Relaxed structures from a DFT study of Ga on Ta's site in Ta3N5 (Cmcm)

They can include metastable forms and reference structures, such as a clean host or a free molecule. Learned potentials proposed many of the starting structures, and made any amorphous part.

A periodic cell (GaN50Ta29), relaxed in HSE06:
80
Lattice="0 -10.2616 0 0 0 10.2984 -9.6807 -5.1308 0" pbc="T T T"
Ta -7.662 -11.596 0.569
Ta -3.848 -11.621 0.592
Ta -5.827 -6.49 0.595
Ta -2.017 -6.461 0.574
N -5.784 -12.221 0.734
N -3.901 -7.089 0.729
N -0.002 -7.032 0.717
Ta -9.678 -6.484 0.65
N -7.759 -7.096 0.767
N -1.928 -1.966 0.768
N -7.714 -9.775 1.197
N -3.882 -9.772 1.196
N -5.807 -4.639 1.198
N -1.98 -4.641 1.199
N -0.004 -9.753 1.359
Ta -0.01 -8.076 2.34
N -7.724 -12.686 2.524
Ta -3.891 -8.257 2.544
N -5.805 -7.574 2.529
N -1.965 -7.547 2.514
Ta -5.817 -3.127 2.549
N -3.885 -2.44 2.539
Ta -7.721 -8.281 2.553
Ta -1.984 -3.146 2.554
N -0.004 -2.492 2.573
N -7.694 -9.812 3.915
N -3.848 -9.786 3.908
N -5.83 -4.654 3.912
N -1.98 -4.682 3.914
N -0.004 -7.166 4.293
N -3.882 -7.115 4.345
N -5.802 -12.244 4.353
N -7.705 -7.168 4.354
N -1.976 -2.039 4.357
Ta -7.725 -11.665 4.516
Ta -3.87 -11.642 4.518
Ta -5.807 -6.509 4.527
Ta -1.956 -6.533 4.514
Ta -9.676 -6.832 4.557
N -0.01 -10.163 5.174
Ta -3.831 -8.889 5.733
Ta -5.841 -3.752 5.739
Ga -9.678 -13.562 5.841
Ta -7.686 -8.939 5.758
Ta -1.985 -3.802 5.754
N -7.698 -13.347 5.933
N -9.672 -8.418 5.881
N -5.778 -8.283 5.904
N -1.98 -8.212 5.936
N -3.889 -3.155 5.905
N -3.845 -10.746 6.342
N -5.827 -5.613 6.343
N 0 -0.635 6.34
N -7.716 -10.756 6.362
N -1.963 -5.622 6.358
N -5.78 -12.953 7.737
Ta -7.68 -12.278 7.721
Ta -3.842 -12.26 7.699
N -7.723 -7.848 7.709
N -3.888 -7.824 7.744
Ta -9.667 -7.075 7.67
Ta -5.812 -7.13 7.703
Ta -1.976 -7.143 7.722
N -1.939 -2.713 7.71
N -9.677 -12.927 7.776
N -7.714 -10.719 9.057
N -3.859 -10.728 9.057
N -9.678 -5.585 9.133
N -5.81 -5.599 9.055
N -1.956 -5.588 9.055
N -7.73 -13.406 9.542
N -5.82 -8.262 9.532
N -1.941 -8.274 9.544
N -3.856 -3.132 9.529
Ta -7.764 -8.855 9.639
Ta -0.002 -8.846 9.592
N -9.678 -8.253 9.552
Ta -1.923 -3.727 9.639
Ta -3.893 -8.88 9.651
Ta -5.788 -3.755 9.655

A periodic cell (GaN50Ta29, charge -2), relaxed in HSE06:
80
Lattice="0 -10.2616 0 0 0 10.2984 -9.6807 -5.1308 0" pbc="T T T"
Ta -7.748 -11.635 0.62
Ta -3.871 -11.636 0.61
Ta -9.679 -6.492 0.609
Ta -5.805 -6.507 0.611
Ta -1.925 -6.508 0.622
N -0.001 -7.094 0.748
N -5.806 -12.242 0.762
N -7.745 -7.103 0.762
N -3.879 -7.112 0.761
N -1.941 -1.973 0.763
N -7.744 -9.782 1.222
N -3.888 -9.785 1.217
N -0.004 -9.785 1.213
N -5.803 -4.653 1.216
N -1.945 -4.652 1.221
N -7.737 -12.707 2.56
Ta -3.887 -8.252 2.575
Ta -0.016 -8.269 2.613
Ta -7.765 -8.249 2.58
N -5.811 -7.562 2.568
N -1.954 -7.581 2.561
Ta -5.825 -3.12 2.581
Ta -1.946 -3.119 2.582
N -0.006 -2.461 2.565
N -3.879 -2.429 2.571
N -7.714 -9.771 3.933
N -3.866 -9.787 3.929
N 0 -9.767 3.904
N -5.815 -4.655 3.929
N -1.968 -4.641 3.932
N -0.002 -6.968 4.269
N -5.816 -12.252 4.386
N -7.741 -7.097 4.375
N -3.87 -7.119 4.381
N -1.942 -1.97 4.379
Ta -7.78 -11.649 4.539
Ta -3.873 -11.641 4.539
Ta -5.805 -6.507 4.542
Ta -1.903 -6.52 4.541
Ta -9.679 -6.446 4.533
Ga 0 -8.976 5.82
Ta -7.733 -8.895 5.753
Ta -3.807 -8.878 5.758
Ta -1.938 -3.764 5.753
Ta -5.868 -3.745 5.764
N -7.796 -13.403 5.907
N -9.675 -8.331 5.911
N -5.785 -8.282 5.912
N -1.878 -8.271 5.909
N -3.883 -3.152 5.911
N -7.722 -10.739 6.373
N -3.84 -10.74 6.366
N -9.676 -5.683 6.382
N -5.831 -5.608 6.367
N -1.949 -5.609 6.373
N -5.812 -12.965 7.712
Ta -7.758 -12.28 7.716
Ta -3.86 -12.285 7.706
N -7.728 -7.836 7.728
N -3.858 -7.84 7.721
Ta -5.792 -7.154 7.71
Ta -9.668 -7.128 7.678
Ta -1.892 -7.15 7.722
N -1.937 -2.699 7.724
N -9.675 -12.895 7.831
N -7.737 -10.739 9.085
N -3.876 -10.744 9.072
N -9.674 -5.614 9.082
N -5.793 -5.613 9.072
N -1.936 -5.607 9.086
N -7.727 -13.421 9.546
N -5.805 -8.279 9.531
N -1.945 -8.292 9.548
N -3.871 -3.149 9.529
N -9.678 -8.3 9.553
Ta -7.758 -8.887 9.676
Ta -3.875 -8.892 9.676
Ta -0.001 -8.882 9.669
Ta -5.809 -3.762 9.681
Ta -1.928 -3.757 9.678

A periodic cell (GaN50Ta29, charge -1, net moment 1 μB), relaxed in HSE06:
80
Lattice="0 -10.2616 0 0 0 10.2984 -9.6807 -5.1308 0" pbc="T T T"
Ta -7.732 -11.631 0.611
Ta -3.867 -11.632 0.605
Ta -9.678 -6.497 0.61
Ta -5.807 -6.503 0.607
Ta -1.94 -6.501 0.614
N 0 -7.1 0.745
N -5.8 -12.239 0.758
N -7.747 -7.106 0.765
N -3.881 -7.108 0.755
N -1.936 -1.974 0.766
N -7.743 -9.779 1.211
N -3.879 -9.782 1.213
N 0 -9.787 1.227
N -5.806 -4.651 1.213
N -1.94 -4.647 1.211
N -7.73 -12.675 2.557
Ta -7.753 -8.263 2.569
Ta -3.882 -8.255 2.572
Ta -0.01 -8.222 2.577
N -5.805 -7.576 2.567
N -1.955 -7.542 2.555
Ta -5.822 -3.123 2.576
Ta -1.949 -3.131 2.571
N -0.002 -2.466 2.561
N -3.88 -2.445 2.571
N 0 -9.863 3.715
N -7.754 -9.803 3.934
N -3.862 -9.793 3.926
N -5.816 -4.661 3.927
N -1.924 -4.671 3.933
N -5.817 -12.258 4.393
N -0.003 -7.152 4.353
N -7.728 -7.131 4.367
N -3.866 -7.128 4.387
N -1.951 -2.002 4.372
Ta -7.768 -11.677 4.545
Ta -3.871 -11.647 4.533
Ta -5.806 -6.513 4.537
Ta -1.914 -6.545 4.545
Ta -9.677 -6.551 4.55
Ta -7.723 -8.903 5.746
Ta -1.951 -3.771 5.745
Ta -3.817 -8.897 5.758
Ta -5.859 -3.763 5.763
N -7.764 -13.417 5.936
N -9.675 -8.27 5.885
N -5.793 -8.296 5.917
N -1.912 -8.285 5.938
N -3.876 -3.168 5.916
Ga 0 -8.858 6.059
N -9.675 -5.613 6.296
N -3.845 -10.754 6.361
N -7.736 -10.743 6.37
N -5.829 -5.622 6.363
N -1.943 -5.613 6.369
N -5.797 -12.954 7.721
Ta -7.721 -12.274 7.722
Ta -3.848 -12.28 7.71
N -7.748 -7.818 7.718
N -3.875 -7.828 7.729
Ta -5.809 -7.151 7.711
Ta -9.67 -7.082 7.676
Ta -1.938 -7.143 7.725
N -1.921 -2.679 7.714
N -9.678 -12.917 7.816
N -7.733 -10.735 9.076
N -3.871 -10.741 9.076
N -9.676 -5.589 9.072
N -5.801 -5.61 9.076
N -1.943 -5.603 9.076
N -7.725 -13.411 9.545
N -9.679 -8.268 9.521
N -5.817 -8.279 9.529
N -1.948 -8.281 9.547
N -3.86 -3.149 9.527
Ta -7.76 -8.883 9.669
Ta -3.883 -8.885 9.676
Ta -0.001 -8.86 9.673
Ta -5.801 -3.758 9.68
Ta -1.926 -3.753 9.671

A periodic cell (GaN50Ta29, charge +2), relaxed in HSE06:
80
Lattice="0 -10.2616 0 0 0 10.2984 -9.6807 -5.1308 0" pbc="T T T"
Ta -9.675 -6.744 0.542
Ta -7.706 -11.633 0.593
Ta -3.869 -11.612 0.63
Ta -5.801 -6.484 0.622
Ta -1.966 -6.502 0.597
N 0 -7.216 0.683
N -5.804 -12.224 0.761
N -7.726 -7.087 0.801
N -3.874 -7.099 0.761
N -1.952 -1.96 0.795
N -7.742 -9.785 1.201
N -3.871 -9.762 1.224
N -1.943 -4.652 1.201
N -5.813 -4.63 1.222
N 0 -10.03 1.93
N -7.744 -12.622 2.574
Ta -7.74 -8.281 2.58
Ta -3.897 -8.226 2.581
Ta -0.004 -8.027 2.604
N -5.79 -7.569 2.575
N -1.935 -7.469 2.572
Ta -1.956 -3.151 2.58
Ta -5.799 -3.097 2.583
N -0.001 -2.557 2.557
N -3.89 -2.44 2.578
N -0.004 -10.023 3.169
N -3.851 -9.768 3.925
N -5.819 -4.636 3.929
N -7.749 -9.787 3.959
N -1.924 -4.654 3.958
N -7.728 -7.091 4.348
N -5.813 -12.229 4.395
N -0.001 -7.198 4.45
N -3.867 -7.104 4.391
N -1.949 -1.964 4.354
Ta -3.873 -11.616 4.527
Ta -5.802 -6.487 4.534
Ta -7.733 -11.654 4.573
Ta -9.678 -6.707 4.64
Ta -1.945 -6.522 4.566
Ta -7.693 -8.895 5.766
Ta -3.844 -8.881 5.756
Ta -1.984 -3.762 5.765
Ta -5.827 -3.747 5.76
N -5.81 -8.265 5.921
N -9.675 -8.237 5.896
N -3.862 -3.139 5.921
Ga -9.679 -13.889 6.012
N -7.722 -13.392 5.954
N -1.952 -8.261 5.955
N -9.676 -5.556 6.225
N -7.683 -10.718 6.39
N -3.852 -10.731 6.358
N -5.823 -5.598 6.36
N -2.006 -5.587 6.387
N -5.754 -12.911 7.729
Ta -7.618 -12.254 7.699
Ta -3.821 -12.225 7.72
N -7.792 -7.762 7.73
N -3.919 -7.792 7.735
Ta -5.842 -7.099 7.717
Ta -2.049 -7.12 7.699
Ta -9.671 -6.958 7.698
N -1.88 -2.624 7.729
N -0.001 -7.763 7.763
N -7.706 -10.725 9.074
N -3.868 -10.727 9.092
N -5.795 -5.597 9.088
N -1.969 -5.594 9.073
N -9.678 -5.524 9.238
Ta -0.003 -8.693 9.447
N -7.705 -13.406 9.519
N -5.824 -8.265 9.535
N -1.97 -8.273 9.522
N -3.855 -3.139 9.533
N -9.678 -8.247 9.559
Ta -7.712 -8.899 9.667
Ta -3.897 -8.88 9.69
Ta -5.787 -3.754 9.691
Ta -1.976 -3.768 9.667

A periodic cell (GaN50Ta29, charge +1, net moment 1 μB), relaxed in DD-RSH-CAM:
80
Lattice="0 -10.2616 0 0 0 10.2984 -9.6807 -5.1308 0" pbc="T T T"
Ta -7.712 -11.641 0.601
Ta -3.861 -11.619 0.632
Ta -9.673 -6.653 0.584
Ta -5.807 -6.489 0.624
Ta -1.958 -6.509 0.605
N 0 -7.238 0.688
N -5.802 -12.226 0.763
N -7.73 -7.107 0.795
N -3.876 -7.098 0.763
N -1.947 -1.979 0.79
N -7.754 -9.794 1.207
N -3.873 -9.766 1.224
N -1.931 -4.661 1.208
N -5.812 -4.633 1.224
N 0.001 -10.032 1.859
N -7.744 -12.618 2.579
Ta -7.752 -8.287 2.579
Ta -3.891 -8.231 2.582
Ta -0.004 -8.113 2.599
N -5.791 -7.572 2.576
N -1.934 -7.471 2.576
Ta -1.944 -3.155 2.578
Ta -5.806 -3.102 2.585
N -0.001 -2.568 2.55
N -3.888 -2.439 2.58
N -9.679 -15.17 3.195
N -3.857 -9.769 3.928
N -5.814 -4.638 3.933
N -7.77 -9.798 3.953
N -1.903 -4.664 3.953
N -7.735 -7.105 4.349
N -5.81 -12.229 4.396
N -3.869 -7.102 4.391
N -1.942 -1.974 4.355
Ta -3.863 -11.621 4.528
N -0.001 -7.263 4.471
Ta -5.811 -6.492 4.534
Ta -7.739 -11.668 4.569
Ta -9.678 -6.594 4.592
Ta -1.938 -6.536 4.562
Ta -7.721 -8.888 5.755
Ta -3.855 -8.88 5.76
Ta -1.955 -3.754 5.752
Ta -5.818 -3.744 5.765
N -5.822 -8.264 5.924
N -9.675 -8.201 5.887
N -3.849 -3.136 5.923
Ga -9.679 -13.866 5.996
N -7.701 -13.388 5.967
N -1.976 -8.255 5.968
N -9.676 -5.533 6.224
N -7.707 -10.715 6.386
N -3.851 -10.73 6.361
N -5.824 -5.598 6.362
N -1.98 -5.583 6.383
N -5.749 -12.904 7.734
Ta -7.617 -12.245 7.702
Ta -3.816 -12.229 7.721
N -7.793 -7.763 7.73
N -3.925 -7.783 7.741
Ta -5.846 -7.103 7.717
Ta -2.05 -7.112 7.7
Ta -9.671 -6.976 7.689
N -1.88 -2.624 7.729
N -0.001 -7.766 7.761
N -7.721 -10.722 9.081
N -3.863 -10.726 9.094
N -5.801 -5.598 9.089
N -1.955 -5.591 9.08
N -9.679 -5.513 9.224
N -7.7 -13.405 9.514
Ta -0.004 -8.696 9.451
N -5.832 -8.267 9.533
N -1.975 -8.271 9.515
N -3.848 -3.141 9.532
N -9.678 -8.217 9.559
Ta -7.739 -8.888 9.677
Ta -3.901 -8.879 9.689
Ta -5.784 -3.754 9.691
Ta -1.952 -3.758 9.677

A periodic cell (GaN50Ta29), relaxed in DD-RSH-CAM:
80
Lattice="0 -10.2616 0 0 0 10.2984 -9.6807 -5.1308 0" pbc="T T T"
Ta -7.66 -11.596 0.57
Ta -3.848 -11.621 0.594
Ta -5.827 -6.491 0.596
Ta -2.018 -6.461 0.575
N -5.784 -12.221 0.735
N -3.901 -7.09 0.73
N -0.002 -7.031 0.717
Ta -9.678 -6.484 0.651
N -7.759 -7.097 0.769
N -1.927 -1.966 0.77
N -7.714 -9.776 1.197
N -3.882 -9.772 1.195
N -5.808 -4.64 1.197
N -1.981 -4.642 1.199
N -0.004 -9.754 1.358
Ta -0.01 -8.076 2.338
N -7.724 -12.689 2.524
Ta -3.892 -8.26 2.544
N -5.806 -7.576 2.528
N -1.965 -7.549 2.513
Ta -5.817 -3.13 2.549
N -3.885 -2.442 2.539
Ta -7.721 -8.284 2.553
Ta -1.984 -3.149 2.555
N -0.004 -2.492 2.573
N -7.694 -9.814 3.916
N -3.848 -9.787 3.908
N -5.829 -4.655 3.912
N -1.979 -4.683 3.915
N -0.004 -7.171 4.294
N -3.883 -7.116 4.343
N -5.802 -12.245 4.352
N -7.704 -7.169 4.353
N -1.975 -2.04 4.356
Ta -7.724 -11.665 4.514
Ta -3.869 -11.642 4.517
Ta -5.806 -6.509 4.527
Ta -1.956 -6.534 4.513
Ta -9.676 -6.835 4.558
N -0.01 -10.165 5.175
Ta -3.832 -8.889 5.733
Ta -5.84 -3.752 5.739
Ga -9.679 -13.564 5.845
Ta -7.686 -8.939 5.759
Ta -1.985 -3.802 5.754
N -7.697 -13.347 5.935
N -9.672 -8.42 5.883
N -5.778 -8.282 5.905
N -1.98 -8.211 5.937
N -3.889 -3.153 5.907
N -3.845 -10.745 6.341
N -5.828 -5.612 6.342
N 0 -0.633 6.339
N -7.716 -10.755 6.361
N -1.963 -5.62 6.358
N -5.779 -12.951 7.737
Ta -7.678 -12.275 7.722
Ta -3.84 -12.257 7.699
N -7.722 -7.848 7.71
N -3.889 -7.822 7.743
Ta -9.666 -7.072 7.67
Ta -5.813 -7.127 7.703
Ta -1.978 -7.141 7.722
N -1.94 -2.713 7.711
N -9.677 -12.922 7.776
N -7.714 -10.718 9.058
N -3.858 -10.727 9.058
N -9.678 -5.584 9.133
N -5.81 -5.598 9.056
N -1.957 -5.587 9.056
N -7.73 -13.404 9.54
N -5.82 -8.261 9.531
N -1.941 -8.273 9.542
N -3.856 -3.13 9.529
Ta -7.765 -8.854 9.638
Ta -3.894 -8.879 9.649
Ta -0.002 -8.845 9.589
N -9.678 -8.252 9.552
Ta -1.923 -3.727 9.639
Ta -5.788 -3.754 9.653

A periodic cell (GaN50Ta29, charge -2), relaxed in DD-RSH-CAM:
80
Lattice="0 -10.2616 0 0 0 10.2984 -9.6807 -5.1308 0" pbc="T T T"
Ta -7.747 -11.636 0.621
Ta -3.87 -11.637 0.611
Ta -9.679 -6.492 0.61
Ta -5.805 -6.508 0.612
Ta -1.925 -6.509 0.623
N -0.001 -7.095 0.749
N -5.806 -12.243 0.763
N -7.746 -7.105 0.764
N -3.879 -7.113 0.762
N -1.941 -1.974 0.764
N -7.745 -9.784 1.221
N -3.888 -9.786 1.216
N -0.004 -9.785 1.212
N -5.804 -4.654 1.216
N -1.944 -4.653 1.221
N -7.737 -12.709 2.56
Ta -7.766 -8.252 2.58
Ta -3.888 -8.255 2.575
Ta -0.017 -8.273 2.614
N -5.812 -7.564 2.568
N -1.954 -7.583 2.562
Ta -5.825 -3.123 2.581
Ta -1.946 -3.122 2.582
N -0.006 -2.463 2.565
N -3.879 -2.431 2.571
N -7.715 -9.773 3.934
N -3.866 -9.788 3.929
N 0.001 -9.768 3.905
N -5.814 -4.656 3.929
N -1.966 -4.643 3.933
N -0.002 -6.972 4.27
N -5.815 -12.253 4.384
N -7.742 -7.098 4.373
N -3.871 -7.12 4.38
N -1.941 -1.971 4.378
Ta -7.779 -11.65 4.539
Ta -3.872 -11.641 4.538
Ta -5.805 -6.507 4.541
Ta -1.904 -6.521 4.541
Ta -9.678 -6.446 4.533
Ga 0 -8.97 5.82
Ta -7.734 -8.895 5.754
Ta -3.811 -8.878 5.759
Ta -1.937 -3.764 5.754
Ta -5.865 -3.745 5.765
N -7.79 -13.401 5.909
N -9.674 -8.329 5.913
N -5.786 -8.28 5.913
N -1.883 -8.269 5.911
N -3.881 -3.151 5.913
N -7.723 -10.738 6.373
N -3.841 -10.739 6.365
N -9.676 -5.68 6.38
N -5.831 -5.607 6.367
N -1.948 -5.608 6.373
N -5.811 -12.963 7.712
Ta -7.756 -12.278 7.716
Ta -3.858 -12.282 7.706
N -7.728 -7.835 7.728
N -3.859 -7.838 7.722
Ta -5.792 -7.151 7.71
Ta -9.667 -7.124 7.678
Ta -1.893 -7.147 7.722
N -1.936 -2.697 7.725
N -9.675 -12.894 7.827
N -7.737 -10.738 9.085
N -3.876 -10.744 9.073
N -9.674 -5.613 9.083
N -5.793 -5.612 9.073
N -1.936 -5.607 9.087
N -7.727 -13.42 9.545
N -5.805 -8.278 9.53
N -1.945 -8.292 9.546
N -3.87 -3.148 9.528
N -9.678 -8.299 9.552
Ta -7.759 -8.887 9.675
Ta -3.875 -8.891 9.675
Ta -0.001 -8.882 9.667
Ta -5.809 -3.762 9.68
Ta -1.928 -3.757 9.677

A periodic cell (GaN50Ta29, charge -1, net moment 1 μB), relaxed in DD-RSH-CAM:
80
Lattice="0 -10.2616 0 0 0 10.2984 -9.6807 -5.1308 0" pbc="T T T"
Ta -7.732 -11.63 0.611
Ta -3.866 -11.632 0.608
Ta -9.677 -6.496 0.612
Ta -5.807 -6.504 0.609
Ta -1.939 -6.5 0.614
N 0 -7.101 0.743
N -5.801 -12.239 0.76
N -7.748 -7.106 0.767
N -3.88 -7.108 0.757
N -1.936 -1.975 0.769
N -7.745 -9.78 1.211
N -3.879 -9.783 1.214
N -0.001 -9.785 1.225
N -5.808 -4.651 1.213
N -1.939 -4.648 1.21
N -7.733 -12.675 2.558
Ta -7.755 -8.266 2.569
Ta -3.883 -8.257 2.571
Ta -0.011 -8.227 2.574
N -5.805 -7.58 2.566
N -1.953 -7.542 2.556
Ta -5.822 -3.125 2.575
Ta -1.949 -3.134 2.57
N -0.002 -2.468 2.56
N -3.879 -2.448 2.571
N 0 -9.864 3.718
N -7.758 -9.806 3.935
N -3.863 -9.794 3.925
N -5.815 -4.661 3.927
N -1.919 -4.674 3.934
N -5.816 -12.258 4.39
N -0.003 -7.177 4.371
N -7.729 -7.133 4.365
N -3.868 -7.128 4.384
N -1.95 -2.003 4.37
Ta -7.765 -11.681 4.547
Ta -3.868 -11.646 4.532
Ta -5.808 -6.512 4.536
Ta -1.917 -6.548 4.546
Ta -9.677 -6.551 4.553
Ta -7.725 -8.905 5.747
Ta -1.949 -3.772 5.745
Ta -3.824 -8.897 5.759
Ta -5.852 -3.762 5.765
N -7.75 -13.414 5.94
N -9.675 -8.268 5.887
N -5.797 -8.293 5.919
N -1.927 -8.282 5.942
N -3.872 -3.166 5.918
Ga 0 -8.844 6.04
N -9.675 -5.608 6.293
N -3.847 -10.753 6.36
N -7.736 -10.743 6.37
N -5.827 -5.621 6.362
N -1.943 -5.612 6.369
N -5.793 -12.951 7.724
Ta -7.716 -12.275 7.721
Ta -3.846 -12.276 7.711
N -7.75 -7.816 7.719
N -3.879 -7.825 7.733
Ta -9.67 -7.076 7.677
Ta -5.811 -7.146 7.712
Ta -1.941 -7.143 7.723
N -1.919 -2.677 7.715
N -9.678 -12.921 7.805
N -7.733 -10.734 9.076
N -3.87 -10.739 9.078
N -9.676 -5.588 9.073
N -5.802 -5.608 9.077
N -1.944 -5.603 9.076
N -7.725 -13.41 9.542
N -9.679 -8.266 9.521
N -5.818 -8.278 9.53
N -1.948 -8.28 9.544
N -3.859 -3.148 9.528
Ta -7.762 -8.883 9.667
Ta -3.885 -8.884 9.675
Ta -0.002 -8.858 9.665
Ta -5.8 -3.757 9.679
Ta -1.925 -3.753 9.669

A periodic cell (GaN50Ta29, charge +2), relaxed in DD-RSH-CAM:
80
Lattice="0 -10.2616 0 0 0 10.2984 -9.6807 -5.1308 0" pbc="T T T"
Ta -9.674 -6.744 0.542
Ta -7.705 -11.635 0.593
Ta -3.868 -11.612 0.632
Ta -5.801 -6.484 0.623
Ta -1.966 -6.503 0.598
N 0 -7.222 0.68
N -5.804 -12.225 0.762
N -7.725 -7.086 0.804
N -3.874 -7.1 0.762
N -1.952 -1.961 0.798
N -7.742 -9.787 1.2
N -3.873 -9.763 1.224
N -1.942 -4.654 1.202
N -5.812 -4.631 1.222
N 0 -10.031 1.938
N -7.745 -12.622 2.575
Ta -7.741 -8.284 2.579
Ta -3.899 -8.227 2.581
Ta -0.004 -8.031 2.603
N -5.79 -7.572 2.574
N -1.934 -7.468 2.572
Ta -1.956 -3.154 2.579
Ta -5.799 -3.099 2.583
N -0.001 -2.56 2.556
N -3.89 -2.443 2.577
N -0.004 -10.024 3.169
N -3.852 -9.768 3.924
N -5.818 -4.637 3.929
N -7.747 -9.789 3.959
N -1.924 -4.656 3.959
N -7.728 -7.092 4.345
N -5.811 -12.23 4.392
N -3.868 -7.105 4.388
N -1.95 -1.965 4.352
Ta -3.872 -11.616 4.526
N -0.001 -7.207 4.455
Ta -5.803 -6.488 4.533
Ta -7.731 -11.656 4.573
Ta -9.678 -6.71 4.641
Ta -1.946 -6.524 4.565
Ta -7.693 -8.897 5.766
Ta -3.847 -8.881 5.757
Ta -1.984 -3.763 5.765
Ta -5.823 -3.747 5.761
N -5.812 -8.263 5.923
N -9.674 -8.236 5.896
N -3.859 -3.137 5.923
Ga -9.678 -13.882 6.008
N -7.713 -13.389 5.957
N -1.961 -8.257 5.958
N -9.676 -5.556 6.223
N -7.683 -10.717 6.39
N -3.852 -10.73 6.357
N -5.823 -5.597 6.359
N -2.009 -5.586 6.387
N -5.75 -12.907 7.73
Ta -7.612 -12.252 7.699
Ta -3.817 -12.221 7.721
N -7.794 -7.76 7.731
N -3.924 -7.788 7.737
Ta -5.844 -7.096 7.717
Ta -2.054 -7.118 7.699
Ta -9.671 -6.954 7.699
N -1.877 -2.622 7.73
N -0.001 -7.763 7.758
N -7.704 -10.724 9.075
N -3.867 -10.726 9.093
N -5.795 -5.596 9.088
N -1.972 -5.593 9.074
N -9.678 -5.522 9.241
Ta -0.003 -8.69 9.441
N -7.703 -13.405 9.516
N -5.826 -8.263 9.534
N -1.972 -8.272 9.518
N -3.854 -3.138 9.533
N -9.677 -8.245 9.562
Ta -7.712 -8.899 9.666
Ta -3.898 -8.879 9.689
Ta -5.786 -3.754 9.69
Ta -1.976 -3.769 9.667
